Relaxed structures: Sr4ZnIn

In Sr4ZnIn, every In atom was replaced by Mg or Tl. Each began in the structure of Sr4ZnIn, and the atoms and the lattice relaxed within its symmetry.

Sr4ZnIn (P4/mmm), relaxed in SG4 (VASP):
{"group": "P4/mmm", "cell": {"a": 3.969, "c": 14.262}, "sites": [["In", "1d", 0.5, 0.5, 0.5], ["Sr", "2g", 0, 0, 0.3594], ["Sr", "2h", 0.5, 0.5, 0.1281], ["Zn", "1a", 0, 0, 0]]}

Sr4ZnIn (P4/mmm), relaxed in HSE12s (our DFT code):
{"group": "P4/mmm", "cell": {"a": 4.083, "c": 14.529}, "sites": [["In", "1d", 0.5, 0.5, 0.5], ["Sr", "2g", 0, 0, 0.364], ["Sr", "2h", 0.5, 0.5, 0.1313], ["Zn", "1a", 0, 0, 0]]}

Sr4ZnIn (P4/mmm), relaxed in AM05 (SIESTA):
{"group": "P4/mmm", "cell": {"a": 3.965, "c": 13.952}, "sites": [["In", "1d", 0.5, 0.5, 0.5], ["Sr", "2g", 0, 0, 0.3544], ["Sr", "2h", 0.5, 0.5, 0.1289], ["Zn", "1a", 0, 0, 0]]}

Sr4ZnMg (P4/mmm), relaxed in PBEsol (our DFT code):
{"group": "P4/mmm", "cell": {"a": 3.992, "c": 14.281}, "sites": [["Mg", "1d", 0.5, 0.5, 0.5], ["Sr", "2g", 0, 0, 0.3504], ["Sr", "2h", 0.5, 0.5, 0.1266], ["Zn", "1a", 0, 0, 0]]}

Sr4ZnMg (P4/mmm), relaxed in SG4 (VASP):
{"group": "P4/mmm", "cell": {"a": 4.014, "c": 14.363}, "sites": [["Mg", "1d", 0.5, 0.5, 0.5], ["Sr", "2g", 0, 0, 0.351], ["Sr", "2h", 0.5, 0.5, 0.1268], ["Zn", "1a", 0, 0, 0]]}

Sr4ZnMg (P4/mmm), relaxed in r2SCAN+SOC (our DFT code):
{"group": "P4/mmm", "cell": {"a": 4.058, "c": 14.673}, "sites": [["Mg", "1d", 0.5, 0.5, 0.5], ["Sr", "2g", 0, 0, 0.3523], ["Sr", "2h", 0.5, 0.5, 0.1251], ["Zn", "1a", 0, 0, 0]]}

Sr4ZnMg (P4/mmm), relaxed in HSE06 (our DFT code):
{"group": "P4/mmm", "cell": {"a": 4.085, "c": 14.774}, "sites": [["Mg", "1d", 0.5, 0.5, 0.5], ["Sr", "2g", 0, 0, 0.3535], ["Sr", "2h", 0.5, 0.5, 0.1291], ["Zn", "1a", 0, 0, 0]]}

Sr4ZnMg (P4/mmm), relaxed in HSE12s (our DFT code):
{"group": "P4/mmm", "cell": {"a": 4.099, "c": 14.795}, "sites": [["Mg", "1d", 0.5, 0.5, 0.5], ["Sr", "2g", 0, 0, 0.3535], ["Sr", "2h", 0.5, 0.5, 0.1295], ["Zn", "1a", 0, 0, 0]]}

Sr4ZnTl (P4/mmm), relaxed in PBEsol (our DFT code):
{"group": "P4/mmm", "cell": {"a": 3.957, "c": 14.189}, "sites": [["Sr", "2g", 0, 0, 0.359], ["Sr", "2h", 0.5, 0.5, 0.1277], ["Tl", "1d", 0.5, 0.5, 0.5], ["Zn", "1a", 0, 0, 0]]}

Sr4ZnTl (P4/mmm), relaxed in SG4 (VASP):
{"group": "P4/mmm", "cell": {"a": 3.975, "c": 14.27}, "sites": [["Sr", "2g", 0, 0, 0.359], ["Sr", "2h", 0.5, 0.5, 0.128], ["Tl", "1d", 0.5, 0.5, 0.5], ["Zn", "1a", 0, 0, 0]]}

Sr4ZnTl (P4/mmm), relaxed in r2SCAN+SOC (our DFT code):
{"group": "P4/mmm", "cell": {"a": 4.019, "c": 14.447}, "sites": [["Sr", "2g", 0, 0, 0.3636], ["Sr", "2h", 0.5, 0.5, 0.1273], ["Tl", "1d", 0.5, 0.5, 0.5], ["Zn", "1a", 0, 0, 0]]}

Sr4ZnTl (P4/mmm), relaxed in HSE06 (our DFT code):
{"group": "P4/mmm", "cell": {"a": 4.089, "c": 14.444}, "sites": [["Sr", "2g", 0, 0, 0.3646], ["Sr", "2h", 0.5, 0.5, 0.1309], ["Tl", "1d", 0.5, 0.5, 0.5], ["Zn", "1a", 0, 0, 0]]}

Sr4ZnTl (P4/mmm), relaxed in HSE12s (our DFT code):
{"group": "P4/mmm", "cell": {"a": 4.101, "c": 14.462}, "sites": [["Sr", "2g", 0, 0, 0.3645], ["Sr", "2h", 0.5, 0.5, 0.1314], ["Tl", "1d", 0.5, 0.5, 0.5], ["Zn", "1a", 0, 0, 0]]}

Sr4ZnTl (P4/mmm), relaxed in AM05 (SIESTA):
{"group": "P4/mmm", "cell": {"a": 3.979, "c": 13.919}, "sites": [["Sr", "2g", 0, 0, 0.3541], ["Sr", "2h", 0.5, 0.5, 0.1288], ["Tl", "1d", 0.5, 0.5, 0.5], ["Zn", "1a", 0, 0, 0]]}
